Relaxed structures: SnS2

The amount of Li in SnS2 was varied, by putting it in place of one Sn atom in cells of 27, 18 and 12 atoms. In each cell the atoms and the lattice relaxed.

Li substituting for Sn in SnS2 (P-3m1), 11.1% Li, spin-polarized, relaxed in r2SCAN+rVV10:
{"group": "R-3m", "cell": {"a": 11.09, "c": 16.56}, "sites": [["Li", "3a", 0, 0, 0], ["S", "18h", 0.1065, 0.5533, 0.5803], ["S", "18h", 0.1106, 0.2211, 0.579], ["S", "18h", 0.1108, 0.5554, 0.9138], ["Sn", "6c", 0, 0, 0.3333], ["Sn", "18f", 0, 0.331, 0]]}

Li substituting for Sn in SnS2 (P-3m1), 11.1% Li, spin-polarized, relaxed in rVV10 (doubtful):
{"group": "R-3m", "cell": {"a": 11.336, "c": 16.321}, "sites": [["Li", "3a", 0, 0, 0], ["S", "18h", 0.1084, 0.5542, 0.5779], ["S", "18h", 0.1103, 0.5551, 0.9107], ["S", "18h", 0.1104, 0.2208, 0.5765], ["Sn", "6c", 0, 0, 0.3324], ["Sn", "18f", 0, 0.3303, 0]]}

Li substituting for Sn in SnS2 (P-3m1), 16.7% Li, spin-polarized, relaxed in r2SCAN+rVV10:
{"group": "P-31m", "cell": {"a": 6.37, "c": 11.349}, "sites": [["Li", "1a", 0, 0, 0], ["S", "6k", 0, 0.3312, 0.1231], ["S", "6k", 0, 0.3337, 0.6287], ["Sn", "1b", 0, 0, 0.5], ["Sn", "2c", "1/3", "2/3", 0], ["Sn", "2d", "1/3", "2/3", 0.5]]}

Li substituting for Sn in SnS2 (P-3m1), 16.7% Li, spin-polarized, relaxed in rVV10 (doubtful: it relaxed to a cell whose proportions differ from the given one's by over 8%):
{"group": "P-31m", "cell": {"a": 6.565, "c": 10.629}, "sites": [["Li", "1a", 0, 0, 0], ["S", "6k", 0, 0.3301, 0.1311], ["S", "6k", 0, 0.3346, 0.6398], ["Sn", "1b", 0, 0, 0.5], ["Sn", "2c", "1/3", "2/3", 0], ["Sn", "2d", "1/3", "2/3", 0.5]]}

Li substituting for Sn in SnS2 (P-3m1), 25% Li, relaxed in r2SCAN+rVV10:
{"group": "C2/m", "cell": {"a": 10.286, "b": 7.444, "c": 7.757, "beta": 122.34}, "sites": [["Li", "2a", 0, 0, 0], ["S", "4i", 0.0301, 0, 0.3921], ["S", "4i", 0.0352, 0.5, 0.3587], ["S", "8j", 0.1993, 0.2417, 0.1532], ["Sn", "2b", 0, 0.5, 0], ["Sn", "4f", 0.25, 0.25, 0.5]]}

Li substituting for Sn in SnS2 (P-3m1), 25% Li, relaxed in rVV10:
{"group": "C2/m", "cell": {"a": 10.303, "b": 7.63, "c": 7.859, "beta": 122.02}, "sites": [["Li", "2a", 0, 0, 0], ["S", "4i", 0.0276, 0, 0.3899], ["S", "4i", 0.0323, 0.5, 0.3547], ["S", "8j", 0.2015, 0.2385, 0.151], ["Sn", "2b", 0, 0.5, 0], ["Sn", "4f", 0.25, 0.25, 0.5]]}
